Computed properties of NbWGe2Si2 (C2/m)

The starting structure is that of WSi2 (I4/mmm), with 1/2 of the W replaced by Nb and 1/2 of the Si replaced by Ge in one ordered arrangement.

How was it computed?
The geometry is from r2SCAN (VASP, 500 eV cutoff) under symmetry constraints. Values from PBEsol (GPAW) and the machine-learned potential PET-MAD-S 1.6 follow a separate relaxation.

Computing times, on virtual CPUs of a shared Intel Xeon server
Method | k-points | One run
r2SCAN (VASP) | 12×12×6 | not given
r2SCAN (GPAW) | 12×12×6 | 3.8 min on 8 CPUs
PBEsol (GPAW) | 12×12×6 | 2.7 min on 4 CPUs
r2SCAN+rVV10 (VASP) | 12×12×6 | not given
PET-MAD-S 1.6 | n/a | under 1 s on 1 CPU
One run is the wall time to compute the 6-atom cell from scratch, at fixed geometry with those k-points, plus any analysis of its bands, orbitals and charges, which differs between methods.

The density of states is a broadened average over interpolated bands, and can be 20% or more from the value at the Fermi level itself.

Where are the atoms?
{"space_group": "C2/m (No. 12)", "abc_angstrom": [8.765, 3.297, 6.615], "angles": [90, 111.83, 90], "sites": [["Si", "4i", 0.3362, 0, 0.1597], ["Ge", "4i", 0.6654, 0, 0.3247], ["Nb", "2c", 0, 0, 0.5], ["W", "2a", 0, 0, 0]]}

What does the calculation predict?
Property | r2SCAN | PBEsol | PET-MAD-S 1.6
Formation energy (eV/atom) | −0.213 | −0.361 | −0.215
Volume per atom (Å³) | 14.79 | 14.65 | 14.76
Bulk modulus (GPa) | n/a | n/a | 163
Density of states at E_F (states/eV per atom) | 0.24 | 0.26 | n/a

It has no band gap in r2SCAN, and the states at the Fermi level are mainly Nb d and W d.

What is known of its stability?
At 0 K, PET-MAD-S 1.6 finds no imaginary vibration in a supercell of 48 atoms.